Computed properties of BaSrZr2O6 (I-42m)

The starting structure is that of SrZrO3 (I4/mcm), with 1/2 of the Sr replaced by Ba in one ordered arrangement.

How was it computed?
Quantum ESPRESSO relaxed the cell in PBE, with GBRV 1.5 ultrasoft PBE pseudopotentials, cutoffs of 40 Ry for the orbitals and 320 Ry for the density, and Gaussian smearing of 0.02 eV. A copy was also relaxed with the machine-learned potential MACE-MPA-0+D3(BJ).

Computing times, on virtual CPUs of a shared server
Method | k-points | One run
PBE (Quantum ESPRESSO) | 6×6×6 | 1.7 min on 8 CPUs
MACE-MPA-0+D3(BJ) | n/a | under 1 s on 1 CPU
One run is the wall time to compute the 10-atom cell from scratch, at fixed geometry with those k-points, plus any analysis of its bands, orbitals and charges, which differs between methods.

Where are the atoms?
The crystal is tetragonal (I-42m). Its primitive cell in POSCAR format:
BaSrZr2O6
1.0
-2.9441 2.9441 4.2271
2.9441 -2.9441 4.2271
2.9441 2.9441 -4.2271
O Sr Zr Ba
6 1 2 1
Direct
0.9676 0.9676 0.4135
0.4459 0.0324 0
0.0324 0.4459 0
0.5541 0.5541 0.5865
0 0.5 0.5
0.5 0 0.5
0 0 0
0.75 0.25 0.5
0.25 0.75 0.5
0.5 0.5 0

Sr has 8 O at 2.66 to 2.94 Å.

What does the calculation predict?
Method | Band gap (eV) | Formation energy (eV/atom) | Volume per atom (Å³) | Highest TO phonon at Γ (cm⁻¹)
PBE | 3.50 | −3.284 | 14.66 | n/a
MACE-MPA-0+D3(BJ) | n/a | −3.468 | 14.65 | 763

In PBE the gap is nearly direct; the valence edge is mainly O p; the conduction edge is mainly Zr d.

What has been measured?
A sample of this composition has been made, with a cell that fits Imma (Rout, 2006).

What is known of its stability?
At 0 K, PBE in the program VASP finds it unstable, with imaginary vibration at the zone centre (down to 52i cm⁻¹).